Relaxed structures: NaLiTe

In NaLiTe, every Te atom was replaced by S or Se. Each began in the structure of NaLiTe, and the atoms and the lattice relaxed within its symmetry.

NaLiTe (P42/mmc), relaxed in PBEsol (GPAW):
{"group": "P4_2/mmc", "cell": {"a": 4.89, "c": 6.919}, "sites": [["Li", "2f", 0.5, 0.5, 0.25], ["Na", "2e", 0, 0, 0.25], ["Te", "2c", 0, 0.5, 0]]}

NaLiTe (P42/mmc), relaxed in r2SCAN (VASP):
{"group": "P4_2/mmc", "cell": {"a": 4.91, "c": 6.96}, "sites": [["Li", "2f", 0.5, 0.5, 0.25], ["Na", "2e", 0, 0, 0.25], ["Te", "2c", 0, 0.5, 0]]}

NaLiTe (P42/mmc), relaxed in optB86b-vdW (VASP):
{"group": "P4_2/mmc", "cell": {"a": 4.912, "c": 6.951}, "sites": [["Li", "2f", 0.5, 0.5, 0.25], ["Na", "2e", 0, 0, 0.25], ["Te", "2c", 0, 0.5, 0]]}

NaLiTe (P42/mmc), relaxed in TPSS (VASP):
{"group": "P4_2/mmc", "cell": {"a": 4.955, "c": 6.977}, "sites": [["Li", "2f", 0.5, 0.5, 0.25], ["Na", "2e", 0, 0, 0.25], ["Te", "2c", 0, 0.5, 0]]}

NaLiTe (P42/mmc), relaxed in SCAN+rVV10 (VASP):
{"group": "P4_2/mmc", "cell": {"a": 4.902, "c": 6.925}, "sites": [["Li", "2f", 0.5, 0.5, 0.25], ["Na", "2e", 0, 0, 0.25], ["Te", "2c", 0, 0.5, 0]]}

NaLiS (P42/mmc), unstable to distortion according to a learned potential, relaxed in PBEsol (GPAW):
{"group": "P4_2/mmc", "cell": {"a": 4.365, "c": 6.17}, "sites": [["Li", "2f", 0.5, 0.5, 0.25], ["Na", "2e", 0, 0, 0.25], ["S", "2c", 0, 0.5, 0]]}

NaLiS (P42/mmc), unstable to distortion according to a learned potential, relaxed in r2SCAN (VASP):
{"group": "P4_2/mmc", "cell": {"a": 4.359, "c": 6.168}, "sites": [["Li", "2f", 0.5, 0.5, 0.25], ["Na", "2e", 0, 0, 0.25], ["S", "2c", 0, 0.5, 0]]}

NaLiS (P42/mmc), unstable to distortion according to a learned potential, relaxed in optB86b-vdW (VASP):
{"group": "P4_2/mmc", "cell": {"a": 4.373, "c": 6.182}, "sites": [["Li", "2f", 0.5, 0.5, 0.25], ["Na", "2e", 0, 0, 0.25], ["S", "2c", 0, 0.5, 0]]}

NaLiS (P42/mmc), unstable to distortion according to a learned potential, relaxed in TPSS (VASP):
{"group": "P4_2/mmc", "cell": {"a": 4.393, "c": 6.222}, "sites": [["Li", "2f", 0.5, 0.5, 0.25], ["Na", "2e", 0, 0, 0.25], ["S", "2c", 0, 0.5, 0]]}

NaLiS (P42/mmc), unstable to distortion according to a learned potential, relaxed in SCAN+rVV10 (VASP):
{"group": "P4_2/mmc", "cell": {"a": 4.344, "c": 6.155}, "sites": [["Li", "2f", 0.5, 0.5, 0.25], ["Na", "2e", 0, 0, 0.25], ["S", "2c", 0, 0.5, 0]]}

NaLiSe (P42/mmc), relaxed in PBEsol (GPAW):
{"group": "P4_2/mmc", "cell": {"a": 4.556, "c": 6.442}, "sites": [["Li", "2f", 0.5, 0.5, 0.25], ["Na", "2e", 0, 0, 0.25], ["Se", "2c", 0, 0.5, 0]]}

NaLiSe (P42/mmc), relaxed in r2SCAN (VASP):
{"group": "P4_2/mmc", "cell": {"a": 4.56, "c": 6.445}, "sites": [["Li", "2f", 0.5, 0.5, 0.25], ["Na", "2e", 0, 0, 0.25], ["Se", "2c", 0, 0.5, 0]]}

NaLiSe (P42/mmc), relaxed in optB86b-vdW (VASP):
{"group": "P4_2/mmc", "cell": {"a": 4.572, "c": 6.464}, "sites": [["Li", "2f", 0.5, 0.5, 0.25], ["Na", "2e", 0, 0, 0.25], ["Se", "2c", 0, 0.5, 0]]}

NaLiSe (P42/mmc), relaxed in TPSS (VASP):
{"group": "P4_2/mmc", "cell": {"a": 4.587, "c": 6.505}, "sites": [["Li", "2f", 0.5, 0.5, 0.25], ["Na", "2e", 0, 0, 0.25], ["Se", "2c", 0, 0.5, 0]]}

NaLiSe (P42/mmc), relaxed in SCAN+rVV10 (VASP):
{"group": "P4_2/mmc", "cell": {"a": 4.541, "c": 6.417}, "sites": [["Li", "2f", 0.5, 0.5, 0.25], ["Na", "2e", 0, 0, 0.25], ["Se", "2c", 0, 0.5, 0]]}
